Trigonal BaCdSnH2 from first principles

This crystal was derived from SrCdSnH2 (P3m1; itself made from SrAl2H2 by substitution) by replacing Sr by Ba.

Method
PBEsol: plane-wave DFT, gave the structure
MACE-MPA-0: machine-learned potential, relaxed for itself

Computing times, on virtual CPUs of a shared Intel Xeon (Granite Rapids) server
Method | k-points | One run
PBEsol | 9×9×8 | 18 s on 1 CPU
MACE-MPA-0 | n/a | under 1 s on 1 CPU
One run is the wall time to compute the 5-atom cell from scratch, at fixed geometry with those k-points, plus any analysis of its bands, orbitals and charges, which differs between methods.

The density of states is a broadened average over interpolated bands, and can be 20% or more from the value at the Fermi level itself.

Structure
data_BaCdSnH2
_symmetry_space_group_name_H-M 'P3m1'
_symmetry_Int_Tables_number 156
_cell_length_a 4.846
_cell_length_b 4.846
_cell_length_c 4.861
_cell_angle_alpha 90
_cell_angle_beta 90
_cell_angle_gamma 120
loop_
_atom_site_label
_atom_site_fract_x
_atom_site_fract_y
_atom_site_fract_z
H1 0.3333 0.6667 0.9159
H2 0.6667 0.3333 0.0717
Ba1 0 0 0.0123
Cd1 0.6667 0.3333 0.4626
Sn1 0.3333 0.6667 0.5376

Properties
Property | PBEsol | MACE-MPA-0
Formation energy (eV/atom) | −0.428 | −0.400
Volume per atom (Å³) | 19.77 | 21.10
Bulk modulus (GPa) | 39 | 33
Density of states at E_F (states/eV per atom) | 0.04 | n/a
Shear modulus (GPa) | 32 | 22
Highest phonon at Γ (cm⁻¹) | 1338 | 1193

It has no band gap in PBEsol.

Stability
At 0 K, PBEsol finds no imaginary vibration at the zone centre.